Orthorhombic Dy6Gd4Si17 from first principles

The starting structure is that of Dy10Si17 (Imm2), with the Dy on one of its sites replaced by Gd.

VASP relaxed the atoms and the lattice in PBE+U, with PBE PAW potentials (Si, Gd, Dy_3), a 520 eV cutoff, Gaussian smearing of 0.1 eV, U = 6 eV on Gd f and 4×4×4 k-points along the computed cell's own vectors. The spins are collinear and spin–orbit coupling is left out, so no moment has an orbital part. An atom's moment is the part within a sphere round it, so the atoms' moments needn't add up to the cell's. In a test, a search of spin orders like the one below ended with antiparallel spins for three in four known antiferromagnets, and with parallel ones for seven in eight ferromagnets.

Computing times, on virtual CPUs of a shared server
Method | k-points | Work | Runs | Total CPU time
PBE+U (VASP) | 4×4×4 | 1 cell of 27 atoms, relaxed | 7 | 14 h
A total includes any relaxation, mostly from another method's geometry, and further runs for band edges, spin states, other properties or references, whose cells and meshes can differ.

The 4f electrons of Dy are frozen in the core, as in Dy³⁺, so no computed moment includes theirs. By Hund's rules the free ion has 10 μB, from spin and orbit together, and a crystal's field can lower that. The PBE+U formation energy is against the pure elements, each relaxed by the same method, and has no fitted corrections. In a test on known compounds, such values lay typically 0.05 eV per atom from measured enthalpies, and over 0.18 in one case of ten. It doesn't show whether the crystal is stable against other compounds.

Property | Method and value
Net spin moment of the 27-atom cell, without the 4f electrons of Dy | PBE+U gives 0.00 μB
Formation energy | PBE+U gives −0.668 eV/atom
Volume | PBE+U gives 19.98 Å³ per atom

In PBE+U the state given has antiparallel spins that cancel, and no gap or one of under 0.1 eV. Its spins started with sizes of 7 μB on Gd. The crystal was first relaxed from a start with parallel spins, and two other patterns of signs were then tried at that geometry. The lower lay 7 meV per atom of Gd below the first state, so it was relaxed in its turn and is the one given. The first had parallel spins, with a net moment of 28.25 μB for this cell. So small a difference leaves the true order open. The relaxation kept the symmetry of the atoms and their starting spins. Any distortions of under 0.02 Å were then averaged out.

The crystal is orthorhombic (Imm2). Its 27-atom cell in JSON:
{"lattice_angstrom": [[0.0, 0.0, 6.6991], [8.341, 0.0, 0.0], [-4.1705, 9.653, 3.3496]], "species": ["Si", "Si", "Si", "Si", "Si", "Si", "Si", "Si", "Si", "Si", "Si", "Si", "Si", "Si", "Si", "Si", "Si", "Gd", "Gd", "Gd", "Gd", "Dy", "Dy", "Dy", "Dy", "Dy", "Dy"], "fractional": [[0.7408, 0.2127, 0.4254], [0.68, 0.6985, 0.397], [0.5812, 0.5, 0.0], [0.3967, 0.1988, 0.3976], [0.077, 0.3015, 0.603], [0.2127, 0.3963, 0.7926], [0.538, 0.9183, 0.8366], [0.0053, 0.6037, 0.2074], [0.7944, 0.8012, 0.6024], [0.3746, 0.0817, 0.1634], [0.9307, 0.5, 0.0], [0.5847, 0.3806, 0.7612], [0.2005, 0.9008, 0.8015], [0.3459, 0.6194, 0.2388], [0.1662, 0.7873, 0.5746], [0.8866, 0.0, 0.0], [0.002, 0.0992, 0.1985], [0.0635, 0.9509, 0.3992], [0.0635, 0.4483, 0.3992], [0.4627, 0.0491, 0.6008], [0.4627, 0.5517, 0.6008], [0.2605, 0.2556, 0.0], [0.6679, 0.3475, 0.1999], [0.8678, 0.6525, 0.8001], [0.6679, 0.8524, 0.1999], [0.2605, 0.7444, 0.0], [0.8678, 0.1476, 0.8001]]}

Spin moments in μB, without the 4f electrons of Dy, in the same order of atoms:
PBE+U: 0.00 0.00 0.00 0.00 0.00 0.00 0.00 0.00 0.00 0.00 0.00 0.00 0.00 0.00 0.00 0.00 0.00 6.92 −6.92 −6.92 6.92 0.01 −0.01 0.01 0.01 −0.01 −0.01